Magnetic moments of RbKCr2F8 (Pmmn)

The starting structure is that of RbAlF4 (Pmmn), with Al replaced by Cr, and the Rb on one of its sites replaced by K.

Method
VASP relaxed the atoms and the lattice in PBE+U, with PBE PAW potentials (F, K_sv, Cr_pv, Rb_sv), a 520 eV cutoff, Gaussian smearing of 0.05 eV, U = 3.7 eV on Cr d and 3×3×4 k-points along the computed cell's own vectors. r2SCAN was run once at that geometry, with no U, from the same starting spins. Its potential for Cr has the 3p shell in the core. The spins are collinear and spin–orbit coupling is left out, so no moment has an orbital part. An atom's moment is the part within a sphere round it, so the atoms' moments needn't add up to the cell's. In a test, such moments on V to Ni lay typically 0.2 to 0.4 μB from measured ordered moments. In a test, a search of spin orders like the one below ended with antiparallel spins for three in four known antiferromagnets, and with parallel ones for seven in eight ferromagnets.

Computing times, on virtual CPUs of a shared server
Method | k-points | Work | Runs | Total CPU time
PBE+U (VASP) | 3×3×4 | 1 cell of 24 atoms, relaxed | 6 | 3.8 h
r2SCAN (VASP) | 3×3×4 | 1 cell of 24 atoms, fixed geometry | 1 | 70 min
A total includes any relaxation, mostly from another method's geometry, and further runs for band edges, spin states, other properties or references, whose cells and meshes can differ.

The PBE+U formation energy is against the pure elements, each relaxed by the same method but with no U on Cr. It includes the fitted corrections of Wang et al. (2021) that the Materials Project uses: −0.462 eV for each F and −1.999 eV for each Cr. In a test on known compounds, such values lay typically 0.05 eV per atom from measured enthalpies, and over 0.18 in one case of ten. It doesn't show whether the crystal is stable against other compounds.

Results
Net spin moment of the 24-atom cell: PBE+U gives 0.00 μB, r2SCAN gives 0.00 μB
Formation energy: PBE+U gives −3.102 eV/atom
Volume: PBE+U gives 15.37 Å³ per atom

In PBE+U the state given has antiparallel spins that cancel, and a gap at the computed k-points. Its spins started with sizes of 4 μB on Cr. The crystal was first relaxed from a start with parallel spins, and two other patterns of signs were then tried at that geometry. The lower lay 4 meV per atom of Cr below the first state, so it was relaxed in its turn and is the one given. The first had parallel spins, with a net moment of 12.00 μB for this cell. So small a difference leaves the true order open. The relaxation kept the symmetry of the atoms and their starting spins. Any distortions of under 0.02 Å were then averaged out.

Structure
The crystal is orthorhombic (Pmmn). Its 24-atom cell in fractional coordinates:
a, b, c = 7.617, 7.597, 6.375 Å; α, β, γ = 90°, 90°, 90°
F 0.7921 0.2894 0.709
F 0.2079 0.7106 0.709
F 0.2921 0.2106 0.291
F 0.7079 0.7894 0.291
F 0.7079 0.2106 0.291
F 0.2921 0.7894 0.291
F 0.2079 0.2894 0.709
F 0.7921 0.7106 0.709
F 0.7908 0.5 0.0733
F 0.2092 0.5 0.0733
F 0.2908 0 0.9267
F 0.7092 0 0.9267
F 0.5 0.7003 0.9436
F 0.5 0.2997 0.9436
F 0 0.7997 0.0564
F 0 0.2003 0.0564
K 0.5 0 0.5219
K 0 0.5 0.4781
Cr 0.75 0.25 0
Cr 0.25 0.75 0
Cr 0.25 0.25 0
Cr 0.75 0.75 0
Rb 0 0 0.4958
Rb 0.5 0.5 0.5042

Spin moments in μB, in the same order of atoms:
PBE+U: 0.01 0.01 −0.01 −0.01 0.01 0.01 −0.01 −0.01 0.00 0.00 0.00 0.00 0.00 0.00 0.00 0.00 0.00 0.00 2.90 2.90 −2.90 −2.90 0.00 0.00
r2SCAN: 0.02 0.02 −0.02 −0.02 0.02 0.02 −0.02 −0.02 0.00 0.00 0.00 0.00 0.00 0.00 0.00 0.00 0.00 0.00 2.84 2.84 −2.84 −2.84 0.00 0.00